Relaxed structures: Ca2MgPd4Sb3

One point defect at a time was put into Ca2MgPd4Sb3: Pd vacancy (site 1 of 3); Mg-on-Pd antisite (site 2 of 3); Ca-on-Sb antisite (5-fold site). The perfect cell has 30 atoms. Its lattice was held, and the atoms relaxed.

Ca2MgPd4Sb3 (P-4m2), relaxed in r2SCAN:
{"group": "P-4m2", "cell": {"a": 4.453, "c": 11.011}, "sites": [["Ca", "2g", 0, 0.5, 0.7354], ["Mg", "1a", 0, 0, 0], ["Pd", "1c", 0.5, 0.5, 0.5], ["Pd", "1d", 0, 0, 0.5], ["Pd", "2g", 0, 0.5, 0.1327], ["Sb", "1b", 0.5, 0.5, 0], ["Sb", "2g", 0, 0.5, 0.3664]]}

Ca2MgPd4Sb3 (P-4m2), relaxed in PBEsol:
{"group": "P-4m2", "cell": {"a": 4.417, "c": 10.952}, "sites": [["Ca", "2g", 0, 0.5, 0.736], ["Mg", "1a", 0, 0, 0], ["Pd", "1c", 0.5, 0.5, 0.5], ["Pd", "1d", 0, 0, 0.5], ["Pd", "2g", 0, 0.5, 0.1335], ["Sb", "1b", 0.5, 0.5, 0], ["Sb", "2g", 0, 0.5, 0.3667]]}

A neutral Pd vacancy (site 1 of 3) in Ca2MgPd4Sb3 (P-4m2), 30-atom cell, relaxed in r2SCAN:
{"group": "C222", "cell": {"a": 6.298, "b": 18.894, "c": 11.011}, "sites": [["Ca", "4k", 0.25, 0.25, 0.7332], ["Ca", "8l", 0.2437, 0.0831, 0.2683], ["Mg", "2a", 0, 0, 0], ["Mg", "4g", 0, 0.3349, 0], ["Pd", "2d", 0, 0, 0.5], ["Pd", "4h", 0, 0.1652, 0.5], ["Pd", "4h", 0, 0.3306, 0.5], ["Pd", "4k", 0.25, 0.25, 0.1302], ["Pd", "8l", 0.2494, 0.0827, 0.8634], ["Sb", "2b", 0, 0.5, 0], ["Sb", "4g", 0, 0.1654, 0], ["Sb", "4k", 0.25, 0.25, 0.3648], ["Sb", "8l", 0.2375, 0.4195, 0.6277]]}

A neutral Pd vacancy (site 1 of 3) in Ca2MgPd4Sb3 (P-4m2), 30-atom cell, relaxed in PBEsol:
{"group": "C222", "cell": {"a": 6.247, "b": 18.741, "c": 10.952}, "sites": [["Ca", "4k", 0.25, 0.25, 0.7332], ["Ca", "8l", 0.2396, 0.0837, 0.2662], ["Mg", "2a", 0, 0, 0], ["Mg", "4g", 0, 0.335, 0], ["Pd", "2d", 0, 0, 0.5], ["Pd", "4h", 0, 0.1641, 0.5], ["Pd", "4h", 0, 0.3298, 0.5], ["Pd", "4k", 0.25, 0.25, 0.131], ["Pd", "8l", 0.2495, 0.0827, 0.8615], ["Sb", "2b", 0, 0.5, 0], ["Sb", "4g", 0, 0.1653, 0], ["Sb", "4k", 0.25, 0.25, 0.3652], ["Sb", "8l", 0.2316, 0.421, 0.6258]]}

A neutral Mg-on-Pd antisite (site 2 of 3) in Ca2MgPd4Sb3 (P-4m2), 30-atom cell, relaxed in r2SCAN:
{"group": "C222", "cell": {"a": 6.298, "b": 18.894, "c": 11.011}, "sites": [["Ca", "4k", 0.25, 0.25, 0.7286], ["Ca", "8l", 0.25, 0.4141, 0.2537], ["Mg", "2a", 0, 0, 0], ["Mg", "2d", 0, 0, 0.5], ["Mg", "4g", 0, 0.3287, 0], ["Pd", "2c", 0, 0.5, 0.5], ["Pd", "4h", 0, 0.1594, 0.5], ["Pd", "4h", 0, 0.3355, 0.5], ["Pd", "4k", 0.25, 0.25, 0.1411], ["Pd", "8l", 0.248, 0.4147, 0.8769], ["Sb", "2b", 0, 0.5, 0], ["Sb", "4g", 0, 0.1705, 0], ["Sb", "4k", 0.25, 0.25, 0.375], ["Sb", "8l", 0.2397, 0.4159, 0.6449]]}

A neutral Mg-on-Pd antisite (site 2 of 3) in Ca2MgPd4Sb3 (P-4m2), 30-atom cell, relaxed in PBEsol:
{"group": "C222", "cell": {"a": 6.247, "b": 18.741, "c": 10.952}, "sites": [["Ca", "4k", 0.25, 0.25, 0.73], ["Ca", "8l", 0.2489, 0.0857, 0.2531], ["Mg", "2a", 0, 0, 0], ["Mg", "2d", 0, 0, 0.5], ["Mg", "4g", 0, 0.329, 0], ["Pd", "2c", 0, 0.5, 0.5], ["Pd", "4h", 0, 0.1595, 0.5], ["Pd", "4h", 0, 0.3357, 0.5], ["Pd", "4k", 0.25, 0.25, 0.1417], ["Pd", "8l", 0.2481, 0.4147, 0.8759], ["Sb", "2b", 0, 0.5, 0], ["Sb", "4g", 0, 0.1704, 0], ["Sb", "4k", 0.25, 0.25, 0.3753], ["Sb", "8l", 0.2384, 0.4156, 0.6445]]}

A neutral Ca-on-Sb antisite (5-fold site) in Ca2MgPd4Sb3 (P-4m2), 30-atom cell, relaxed in r2SCAN:
30
Lattice="4.4533 4.4533 0 -8.9066 4.4533 0 0 0 11.0111" pbc="T T T"
Mg -4.453 4.453 0.076
Sb -2.227 6.68 0.101
Pd -2.2 4.417 1.47
Pd -6.707 4.49 1.47
Pd 2.227 4.453 1.465
Ca 0 2.227 2.833
Ca -4.458 6.694 2.791
Ca 0.005 6.666 2.791
Sb -6.606 4.413 4.03
Sb -2.3 4.494 4.03
Sb 2.227 4.453 4.072
Pd -0.078 4.76 5.321
Pd -4.375 8.6 5.321
Pd -2.555 2.291 5.376
Pd -6.352 6.615 5.376
Pd -2.227 6.68 5.609
Pd -4.453 4.453 5.666
Ca 0 2.227 6.49
Sb -4.409 6.698 7.149
Sb -0.044 6.662 7.149
Ca -6.615 4.425 8.29
Ca -2.292 4.482 8.29
Ca 2.227 4.453 8.315
Pd 0 2.227 9.342
Pd -4.447 6.698 9.696
Pd -0.006 6.662 9.696
Mg -0.004 0.078 10.987
Sb -2.163 2.221 10.995
Sb 2.163 2.232 10.995
Mg 0.004 4.375 10.987

A neutral Ca-on-Sb antisite (5-fold site) in Ca2MgPd4Sb3 (P-4m2), 30-atom cell, relaxed in PBEsol:
30
Lattice="4.4173 4.4173 0 -8.8346 4.4173 0 0 0 10.9515" pbc="T T T"
Mg -4.417 4.417 0.071
Sb -2.209 6.626 0.095
Pd -2.18 4.378 1.461
Pd 2.209 4.417 1.478
Pd -6.655 4.457 1.461
Ca 0 2.209 2.841
Ca -4.428 6.645 2.772
Ca 0.011 6.607 2.772
Sb -6.543 4.368 3.999
Sb -2.292 4.466 3.999
Sb 2.209 4.417 4.062
Pd -0.084 4.707 5.303
Pd -4.333 8.545 5.303
Pd -2.518 2.277 5.351
Pd -6.316 6.557 5.351
Pd -4.417 4.417 5.622
Pd -2.209 6.626 5.564
Ca 0 2.209 6.499
Sb -4.372 6.636 7.096
Sb -0.045 6.616 7.096
Ca -6.566 4.39 8.243
Ca -2.269 4.445 8.243
Ca 2.209 4.417 8.257
Pd 0 2.209 9.306
Pd -4.41 6.642 9.625
Pd -0.007 6.61 9.625
Mg -0.01 0.072 10.932
Sb -2.149 2.196 10.934
Sb 2.149 2.221 10.934
Mg 0.01 4.346 10.932
